Relaxed structures: YIr2

One point defect at a time was put into YIr2: Y vacancy; Ir-on-Y antisite; Ir vacancy. The perfect cell has 24 atoms. Its lattice was held, and the atoms relaxed.

YIr2 (Fd-3m), relaxed in r2SCAN (VASP):
{"group": "Fd-3m", "origin": 2, "cell": {"a": 7.548}, "sites": [["Ir", "16d", 0, 0, 0.5], ["Y", "8a", 0.125, 0.125, 0.125]]}

YIr2 (Fd-3m), relaxed in LAK (VASP):
{"group": "Fd-3m", "origin": 2, "cell": {"a": 7.61}, "sites": [["Ir", "16d", 0, 0, 0.5], ["Y", "8a", 0.125, 0.125, 0.125]]}

A neutral Y vacancy in YIr2 (Fd-3m), 24-atom cell, relaxed in r2SCAN (VASP):
{"group": "P-43m", "cell": {"a": 7.548}, "sites": [["Ir", "4e", 0.3767, 0.3767, 0.6233], ["Ir", "12i", 0.1301, 0.1301, 0.6182], ["Y", "3c", 0, 0.5, 0.5], ["Y", "4e", 0.2202, 0.2202, 0.2202]]}

A neutral Ir-on-Y antisite in YIr2 (Fd-3m), 24-atom cell, relaxed in r2SCAN (VASP):
{"group": "R3m", "cell": {"a": 10.675, "c": 13.074}, "sites": [["Ir", "3a", 0, 0, 0.0457], ["Ir", "3a", 0, 0, 0.619], ["Ir", "9b", 0.0104, 0.5052, 0.6245], ["Ir", "9b", 0.0824, 0.1648, 0.7868], ["Ir", "9b", 0.1668, 0.0834, 0.458], ["Ir", "18c", 0.0872, 0.4205, 0.7924], ["Y", "3a", 0, 0, 0.2547], ["Y", "9b", 0.1681, 0.3363, 0.3336], ["Y", "9b", 0.1793, 0.3585, 0.5883]]}

A neutral Ir vacancy in YIr2 (Fd-3m), 24-atom cell, relaxed in r2SCAN (VASP):
{"group": "R-3m", "cell": {"a": 10.675, "c": 13.074}, "sites": [["Ir", "9e", 0, 0.5, 0], ["Ir", "18g", 0, 0.2497, 0.5], ["Ir", "18h", 0.0815, 0.1629, 0.1697], ["Y", "6c", 0, 0, 0.3775], ["Y", "18h", 0.0017, 0.5008, 0.6243]]}

A neutral Ir vacancy in YIr2 (Fd-3m), 24-atom cell, relaxed in PBEsol (VASP):
{"group": "R-3m", "cell": {"a": 10.6, "c": 12.982}, "sites": [["Ir", "9e", 0, 0.5, 0], ["Ir", "18g", 0, 0.2497, 0.5], ["Ir", "18h", 0.0815, 0.1631, 0.1695], ["Y", "6c", 0, 0, 0.3772], ["Y", "18h", 0.0016, 0.5008, 0.6243]]}

A neutral Ir vacancy in YIr2 (Fd-3m), 24-atom cell, relaxed in LAK (VASP):
{"group": "R-3m", "cell": {"a": 10.762, "c": 13.181}, "sites": [["Ir", "9e", 0, 0.5, 0], ["Ir", "18g", 0, 0.2493, 0.5], ["Ir", "18h", 0.0812, 0.1624, 0.1698], ["Y", "6c", 0, 0, 0.3775], ["Y", "18h", 0.0001, 0.5001, 0.3758]]}
